Monoclinic RbTlIn2Cl4 from first principles

This crystal was derived from RbTlIn2I4 (P2/m) by replacing I by Cl.

Method
The geometry is from PBEsol (our DFT code, 420 eV cutoff) under symmetry constraints. Values from the hybrid HSE06 (our DFT code) and the hybrid PBEsol0+SOC (our DFT code) follow a separate relaxation.

Computing times, on virtual CPUs of a shared AMD EPYC server
Method | k-points | One run
PBEsol (our DFT code) | 3×5×3 | 22 s on 1 CPU
r2SCAN (VASP) | 3×5×3 | not given
mBEEF (VASP) | 3×5×3 | not given
PBEsol0+SOC (our DFT code) | 2×4×2 | 4.4 min on 2 CPUs
HSE06 (our DFT code) | 2×4×2 | 52 s on 1 CPU
One run is the wall time to compute the 8-atom cell from scratch, at fixed geometry with those k-points, plus any analysis of its bands, orbitals and charges, which differs between methods. Semilocal runs correct the energies, forces and stresses of PBEsol0+SOC (our DFT code) and HSE06 (our DFT code) for a coarse k-mesh, and a single run's time leaves them out.

PBEsol0 is a global hybrid on PBEsol. The HSE06 k-mesh is coarse, which can put its gap about 0.05 eV off.

Properties
Band gap (eV): PBEsol gives 1.91, HSE06 gives 3.03, PBEsol0+SOC gives 3.17
Formation energy (eV/atom): PBEsol gives −1.115, HSE06 gives −1.198
Volume per atom (Å³): PBEsol gives 32.14, HSE06 gives 34.79, PBEsol0+SOC gives 32.48
Bulk modulus (GPa): PBEsol gives 22, HSE06 gives 18, PBEsol0+SOC gives 21
Mean electronic permittivity: PBEsol gives 4.30
Shear modulus (GPa): PBEsol gives 7, HSE06 gives 6, PBEsol0+SOC gives 7

In PBEsol the gap is nearly direct; the valence edge is mainly Cl p and In s; the conduction edge is mainly In p and Tl p.

Stability
At 0 K, PBEsol finds it unstable, with imaginary vibration at the zone centre (down to 39i cm⁻¹).

Structure
{"space_group": "P2/m (No. 10)", "abc_angstrom": [7.783, 4.501, 7.785], "angles": [90, 109.49, 90], "sites": [["Rb", "1a", 0, 0, 0], ["In", "1f", 0, 0.5, 0.5], ["In", "1g", 0.5, 0, 0.5], ["Cl", "2m", 0.2501, 0, 0.7463], ["Cl", "2n", 0.2536, 0.5, 0.2559], ["Tl", "1e", 0.5, 0.5, 0]]}

Rb has 6 Cl at 3.20 to 3.21 Å; Tl has 6 Cl at 3.19 Å; In has 6 Cl at 3.15 to 3.17 Å.